Relaxed structures: ZrHf2PtS8

In ZrHf2PtS8, every Hf atom was replaced by Sn or W. Each began in the structure of ZrHf2PtS8, and the atoms and the lattice relaxed within its symmetry.

ZrHf2PtS8 (P3m1), relaxed in r2SCAN+rVV10 (VASP):
{"group": "P3m1", "cell": {"a": 3.613, "c": 22.81}, "sites": [["Hf", "1a", 0, 0, 0.5001], ["Hf", "1a", 0, 0, 0.7578], ["Pt", "1a", 0, 0, 0], ["S", "1b", "1/3", "2/3", 0.0524], ["S", "1b", "1/3", "2/3", 0.3066], ["S", "1b", "1/3", "2/3", 0.5633], ["S", "1b", "1/3", "2/3", 0.821], ["S", "1c", "2/3", "1/3", 0.1775], ["S", "1c", "2/3", "1/3", 0.437], ["S", "1c", "2/3", "1/3", 0.6947], ["S", "1c", "2/3", "1/3", 0.9476], ["Zr", "1a", 0, 0, 0.2421]]}

ZrHf2PtS8 (P3m1), relaxed in rev-vdW-DF2 (Quantum ESPRESSO):
{"group": "P3m1", "cell": {"a": 3.611, "c": 22.661}, "sites": [["Hf", "1a", 0, 0, 0.4999], ["Hf", "1a", 0, 0, 0.7582], ["Pt", "1a", 0, 0, 0.0003], ["S", "1b", "1/3", "2/3", 0.0537], ["S", "1b", "1/3", "2/3", 0.3069], ["S", "1b", "1/3", "2/3", 0.5641], ["S", "1b", "1/3", "2/3", 0.8225], ["S", "1c", "2/3", "1/3", 0.1762], ["S", "1c", "2/3", "1/3", 0.4357], ["S", "1c", "2/3", "1/3", 0.694], ["S", "1c", "2/3", "1/3", 0.947], ["Zr", "1a", 0, 0, 0.2416]]}

ZrSn2PtS8 (P3m1), relaxed in rev-vdW-DF2 (Quantum ESPRESSO):
{"group": "P3m1", "cell": {"a": 3.648, "c": 22.619}, "sites": [["Pt", "1a", 0, 0, 0.0003], ["S", "1b", "1/3", "2/3", 0.0528], ["S", "1b", "1/3", "2/3", 0.3043], ["S", "1b", "1/3", "2/3", 0.5652], ["S", "1b", "1/3", "2/3", 0.8275], ["S", "1c", "2/3", "1/3", 0.1748], ["S", "1c", "2/3", "1/3", 0.4327], ["S", "1c", "2/3", "1/3", 0.6949], ["S", "1c", "2/3", "1/3", 0.9478], ["Sn", "1a", 0, 0, 0.4989], ["Sn", "1a", 0, 0, 0.7612], ["Zr", "1a", 0, 0, 0.2396]]}

ZrW2PtS8 (P3m1), unstable to distortion according to a learned potential, relaxed in rev-vdW-DF2 (Quantum ESPRESSO):
{"group": "P3m1", "cell": {"a": 3.431, "c": 22.582}, "sites": [["Pt", "1a", 0, 0, 0.9965], ["S", "1b", "1/3", "2/3", 0.0547], ["S", "1b", "1/3", "2/3", 0.3165], ["S", "1b", "1/3", "2/3", 0.5677], ["S", "1b", "1/3", "2/3", 0.8177], ["S", "1c", "2/3", "1/3", 0.1777], ["S", "1c", "2/3", "1/3", 0.4387], ["S", "1c", "2/3", "1/3", 0.6887], ["S", "1c", "2/3", "1/3", 0.9385], ["W", "1a", 0, 0, 0.5031], ["W", "1a", 0, 0, 0.7533], ["Zr", "1a", 0, 0, 0.247]]}
